Relaxed structures: Bi4Ge3O12

In Bi4Ge3O12, one Bi atom in 8 was replaced by Na, Cr or Ta. All runs used one cell of 38 atoms, in which the atoms and the lattice relaxed.

Bi4Ge3O12 (I-43d), relaxed in HSE12s:
{"group": "I-43d", "cell": {"a": 10.556}, "sites": [["Bi", "16c", 0.0898, 0.4102, 0.5898], ["Ge", "12b", 0, 0.25, 0.875], ["O", "48e", 0.0373, 0.3781, 0.1819]]}

Na substituting for Bi in Bi4Ge3O12 (I-43d), 1 in 8, relaxed in r2SCAN:
38
Lattice="-5.1924 5.2419 5.2236 5.259 -5.1756 5.2239 5.2634 5.2465 -5.1571" pbc="T T T"
Ge 3.935 5.179 -2.476
O 4.718 3.84 -1.732
O 3.072 6.134 -1.284
Bi 0.966 6.178 -0.738
O 1.424 8.3 -0.709
O 1.281 1.833 -0.412
O 3.76 1.998 0.587
O 6.527 3.321 0.602
Bi 6.139 -0.761 0.949
O 1.93 -0.404 1.274
O 8.246 -0.528 1.369
O 2.386 5.928 1.357
Ge 5.161 2.684 1.493
Bi 1.665 1.633 1.635
O -0.354 1.185 1.865
O 0.858 3.624 1.924
O 5.802 1.324 2.382
O 4.445 3.997 2.379
Ge 1.536 5.117 2.65
O 6.096 -1.266 3.074
O 0.446 6.378 3.181
Na 1.733 -1.672 3.433
Bi -1.558 6.982 3.46
O 2.123 0.919 3.583
Ge 5.248 -2.55 3.879
O -1.772 4.828 3.902
O 2.36 4.61 4.096
Bi 4.497 4.531 4.506
O 3.878 -1.897 4.724
O 4.175 2.419 4.87
Ge 2.691 1.558 5.134
Ge -2.507 3.926 5.185
O 1.368 2.362 5.926
O -1.261 3.026 6.014
Bi -0.779 0.922 6.075
O 3.183 0.371 6.342
Bi 3.22 -1.722 6.726
O -0.544 1.335 8.184

Na substituting for Bi in Bi4Ge3O12 (I-43d), 1 in 8, relaxed in PBEsol:
38
Lattice="-5.1891 5.223 5.2159 5.2206 -5.1814 5.2058 5.2441 5.2365 -5.1743" pbc="T T T"
Ge 3.911 5.165 -2.502
Na 6.965 3.537 -1.728
O 4.684 3.834 -1.711
O 3.075 6.156 -1.305
Bi 0.937 6.146 -0.79
O 1.388 8.295 -0.792
O 1.311 1.832 -0.448
O 3.75 1.972 0.552
O 6.519 3.418 0.612
Bi 6.081 -0.797 0.899
O 8.212 -0.611 1.321
O 1.88 -0.426 1.252
O 2.307 5.891 1.3
Ge 5.158 2.692 1.451
Bi 1.658 1.626 1.628
O -0.389 1.182 1.794
O 0.729 3.623 1.915
O 5.819 1.294 2.284
O 4.359 3.982 2.326
Ge 1.468 5.107 2.632
O 6.06 -1.253 3.051
O 0.461 6.416 3.238
Bi -1.582 6.966 3.439
O 2.031 0.854 3.601
Ge 5.204 -2.545 3.861
O -1.731 4.781 3.87
O 2.295 4.526 4.064
Bi 4.451 4.504 4.471
O 3.857 -1.847 4.718
O 4.142 2.368 4.767
Ge 2.666 1.51 5.132
Ge -2.515 3.9 5.157
O 1.334 2.28 5.967
O -1.268 3.006 6.012
Bi -0.81 0.869 6.061
O 3.269 0.395 6.382
Bi 3.273 -1.725 6.766
O -0.633 1.307 8.191

Na substituting for Bi in Bi4Ge3O12 (I-43d), 1 in 8, relaxed in HSE06:
38
Lattice="-5.2042 5.2628 5.2335 5.3034 -5.1928 5.2625 5.2891 5.2773 -5.1631" pbc="T T T"
Ge 3.97 5.2 -2.473
O 4.757 3.852 -1.758
O 3.092 6.127 -1.273
Bi 1.01 6.234 -0.743
O 1.443 8.331 -0.647
O 1.289 1.877 -0.38
O 3.787 2.01 0.63
O 6.557 3.297 0.61
Bi 6.228 -0.763 1.007
O 1.955 -0.37 1.283
O 8.311 -0.511 1.415
O 2.425 5.96 1.403
Ge 5.193 2.689 1.528
Bi 1.649 1.635 1.64
O -0.34 1.186 1.904
O 0.967 3.607 1.952
O 5.856 1.356 2.435
O 4.529 4.025 2.412
Ge 1.589 5.119 2.681
O 6.135 -1.28 3.106
O 0.44 6.326 3.2
Na 1.745 -1.633 3.444
O 2.179 0.988 3.547
Bi -1.513 7.002 3.541
Ge 5.3 -2.562 3.92
O -1.833 4.864 3.915
O 2.421 4.66 4.134
Bi 4.536 4.53 4.523
O 3.912 -1.927 4.747
O 4.208 2.441 4.898
Ge 2.712 1.593 5.123
Ge -2.514 3.955 5.212
O 1.387 2.406 5.895
O -1.271 3.056 6.041
Bi -0.787 0.976 6.132
O 3.141 0.361 6.297
Bi 3.196 -1.694 6.703
O -0.48 1.347 8.223

Na substituting for Bi in Bi4Ge3O12 (I-43d), 1 in 8, relaxed in HSE12s:
38
Lattice="-5.1747 5.2426 5.2064 5.2847 -5.165 5.2386 5.263 5.2528 -5.1284" pbc="T T T"
Ge 3.954 5.179 -2.452
O 4.738 3.834 -1.75
O 3.066 6.084 -1.259
Bi 1.006 6.206 -0.725
O 1.441 8.282 -0.614
O 1.274 1.876 -0.367
O 3.764 2.003 0.639
O 6.523 3.261 0.613
Bi 6.209 -0.749 1.011
O 1.964 -0.357 1.281
O 8.274 -0.491 1.422
O 2.435 5.943 1.417
Ge 5.162 2.673 1.531
Bi 1.646 1.629 1.628
O -0.321 1.18 1.921
O 1.013 3.584 1.944
O 4.524 4.006 2.416
O 5.823 1.362 2.452
Ge 1.599 5.093 2.672
O 6.101 -1.274 3.088
O 0.424 6.262 3.181
Na 1.739 -1.595 3.434
O 2.191 1.022 3.517
Bi -1.499 6.97 3.527
Ge 5.282 -2.551 3.901
O -1.853 4.858 3.9
O 2.43 4.654 4.119
Bi 4.526 4.514 4.508
O 3.899 -1.934 4.728
O 4.19 2.446 4.891
Ge 2.704 1.6 5.093
Ge -2.501 3.939 5.191
O 1.396 2.421 5.862
O -1.257 3.043 5.994
Bi -0.772 0.983 6.1
O 3.104 0.349 6.238
Bi 3.171 -1.684 6.66
O -0.456 1.352 8.169

Cr substituting for Bi in Bi4Ge3O12 (I-43d), 1 in 8, spin-polarized, relaxed in r2SCAN:
{"group": "R3", "cell": {"a": 14.635, "c": 9.153}, "sites": [["Bi", "3a", 0, 0, 0.1616], ["Bi", "9b", 0.052, 0.272, 0.7732], ["Bi", "9b", 0.0546, 0.7776, 0.2738], ["Cr", "3a", 0, 0, 0.7103], ["Ge", "9b", 0.1667, 0.7074, 0.5817], ["Ge", "9b", 0.1716, 0.466, 0.0878], ["O", "9b", 0.0012, 0.711, 0.8377], ["O", "9b", 0.0331, 0.9134, 0.8242], ["O", "9b", 0.0391, 0.1287, 0.3139], ["O", "9b", 0.0458, 0.3723, 0.0207], ["O", "9b", 0.1556, 0.3953, 0.5597], ["O", "9b", 0.1571, 0.0131, 0.6049], ["O", "9b", 0.1575, 0.7546, 0.0642], ["O", "9b", 0.1731, 0.6837, 0.7675]]}

Cr substituting for Bi in Bi4Ge3O12 (I-43d), 1 in 8, spin-polarized, relaxed in PBEsol:
{"group": "R3", "cell": {"a": 14.574, "c": 9.103}, "sites": [["Bi", "3a", 0, 0, 0.6579], ["Bi", "9b", 0.0538, 0.2734, 0.2746], ["Bi", "9b", 0.0555, 0.6106, 0.4413], ["Cr", "3a", 0, 0, 0.2101], ["Ge", "9b", 0.1666, 0.7079, 0.0811], ["Ge", "9b", 0.1718, 0.4664, 0.5888], ["O", "9b", 0.0045, 0.7136, 0.3325], ["O", "9b", 0.0348, 0.9158, 0.3268], ["O", "9b", 0.0412, 0.1297, 0.814], ["O", "9b", 0.0459, 0.3712, 0.5172], ["O", "9b", 0.1537, 0.3902, 0.0577], ["O", "9b", 0.1553, 0.0137, 0.1075], ["O", "9b", 0.156, 0.7554, 0.5667], ["O", "9b", 0.1759, 0.6868, 0.2693]]}

Cr substituting for Bi in Bi4Ge3O12 (I-43d), 1 in 8, spin-polarized, relaxed in HSE06:
{"group": "R3", "cell": {"a": 14.727, "c": 9.201}, "sites": [["Bi", "3a", 0, 0, 0.1691], ["Bi", "9b", 0.0481, 0.2699, 0.7708], ["Bi", "9b", 0.0503, 0.7756, 0.272], ["Cr", "3a", 0, 0, 0.7152], ["Ge", "9b", 0.1671, 0.7071, 0.5817], ["Ge", "9b", 0.1707, 0.4652, 0.0873], ["O", "9b", 0.0322, 0.9123, 0.8222], ["O", "9b", 0.0383, 0.1284, 0.3158], ["O", "9b", 0.0441, 0.6668, 0.5067], ["O", "9b", 0.0456, 0.3734, 0.0215], ["O", "9b", 0.157, 0.398, 0.5609], ["O", "9b", 0.1587, 0.7552, 0.0631], ["O", "9b", 0.1603, 0.0137, 0.6038], ["O", "9b", 0.1724, 0.6821, 0.766]]}

Cr substituting for Bi in Bi4Ge3O12 (I-43d), 1 in 8, spin-polarized, relaxed in HSE12s:
{"group": "R3", "cell": {"a": 14.657, "c": 9.164}, "sites": [["Bi", "3a", 0, 0, 0.169], ["Bi", "9b", 0.0478, 0.2694, 0.7706], ["Bi", "9b", 0.0502, 0.7756, 0.2721], ["Cr", "3a", 0, 0, 0.7141], ["Ge", "9b", 0.167, 0.7069, 0.5818], ["Ge", "9b", 0.1708, 0.4654, 0.087], ["O", "9b", 0.0318, 0.9117, 0.8217], ["O", "9b", 0.0376, 0.1276, 0.3154], ["O", "9b", 0.044, 0.6677, 0.5087], ["O", "9b", 0.0454, 0.374, 0.023], ["O", "9b", 0.1575, 0.3995, 0.5608], ["O", "9b", 0.1592, 0.7548, 0.0621], ["O", "9b", 0.1598, 0.0132, 0.6032], ["O", "9b", 0.1713, 0.6815, 0.7659]]}

Ta substituting for Bi in Bi4Ge3O12 (I-43d), 1 in 8, spin-polarized, relaxed in r2SCAN:
{"group": "R3", "cell": {"a": 14.797, "c": 9.44}, "sites": [["Bi", "3a", 0, 0, 0.1588], ["Bi", "9b", 0.0384, 0.2735, 0.766], ["Bi", "9b", 0.049, 0.6059, 0.9192], ["Ge", "9b", 0.162, 0.6998, 0.5784], ["Ge", "9b", 0.1912, 0.0499, 0.4216], ["O", "9b", 0.0032, 0.7125, 0.8314], ["O", "9b", 0.0322, 0.1334, 0.2963], ["O", "9b", 0.0366, 0.9143, 0.8185], ["O", "9b", 0.0684, 0.3694, 0.1255], ["O", "9b", 0.1241, 0.0289, 0.5843], ["O", "9b", 0.1501, 0.7372, 0.0527], ["O", "9b", 0.1647, 0.4061, 0.5661], ["O", "9b", 0.1654, 0.6682, 0.7563], ["Ta", "3a", 0, 0, 0.6925]]}

Ta substituting for Bi in Bi4Ge3O12 (I-43d), 1 in 8, spin-polarized, relaxed in PBEsol:
{"group": "R3", "cell": {"a": 14.795, "c": 9.381}, "sites": [["Bi", "3a", 0, 0, 0.158], ["Bi", "9b", 0.0343, 0.2702, 0.7496], ["Bi", "9b", 0.0487, 0.6053, 0.9206], ["Ge", "9b", 0.161, 0.6992, 0.5782], ["Ge", "9b", 0.1908, 0.4741, 0.0887], ["O", "9b", 0.0035, 0.7122, 0.8272], ["O", "9b", 0.0341, 0.1356, 0.2971], ["O", "9b", 0.0389, 0.9155, 0.8193], ["O", "9b", 0.0678, 0.3695, 0.1404], ["O", "9b", 0.1246, 0.0287, 0.5868], ["O", "9b", 0.1492, 0.7402, 0.0536], ["O", "9b", 0.1647, 0.4046, 0.5627], ["O", "9b", 0.1677, 0.669, 0.7579], ["Ta", "3a", 0, 0, 0.6957]]}

Ta substituting for Bi in Bi4Ge3O12 (I-43d), 1 in 8, spin-polarized, relaxed in HSE06:
{"group": "R3", "cell": {"a": 14.898, "c": 9.494}, "sites": [["Bi", "3a", 0, 0, 0.6644], ["Bi", "9b", 0.0305, 0.2691, 0.2619], ["Bi", "9b", 0.0518, 0.611, 0.4176], ["Ge", "9b", 0.1625, 0.6988, 0.0777], ["Ge", "9b", 0.1895, 0.0495, 0.9233], ["O", "9b", 0.0032, 0.7133, 0.3337], ["O", "9b", 0.0311, 0.1314, 0.7982], ["O", "9b", 0.0358, 0.9141, 0.3172], ["O", "9b", 0.0689, 0.3753, 0.6274], ["O", "9b", 0.123, 0.0293, 0.0848], ["O", "9b", 0.1517, 0.7385, 0.5524], ["O", "9b", 0.165, 0.6678, 0.2548], ["O", "9b", 0.1669, 0.4081, 0.0651], ["Ta", "3a", 0, 0, 0.1937]]}

Ta substituting for Bi in Bi4Ge3O12 (I-43d), 1 in 8, spin-polarized, relaxed in HSE12s:
{"group": "R3", "cell": {"a": 14.831, "c": 9.458}, "sites": [["Bi", "3a", 0, 0, 0.1638], ["Bi", "9b", 0.0311, 0.2697, 0.7641], ["Bi", "9b", 0.0521, 0.6111, 0.9182], ["Ge", "9b", 0.1625, 0.6991, 0.5781], ["Ge", "9b", 0.1888, 0.0494, 0.423], ["O", "9b", 0.0022, 0.7122, 0.8357], ["O", "9b", 0.0308, 0.1302, 0.2981], ["O", "9b", 0.0349, 0.9133, 0.8172], ["O", "9b", 0.0688, 0.3766, 0.1233], ["O", "9b", 0.1228, 0.0293, 0.5841], ["O", "9b", 0.1522, 0.7381, 0.0516], ["O", "9b", 0.1639, 0.6676, 0.7548], ["O", "9b", 0.167, 0.4089, 0.5658], ["Ta", "3a", 0, 0, 0.6938]]}
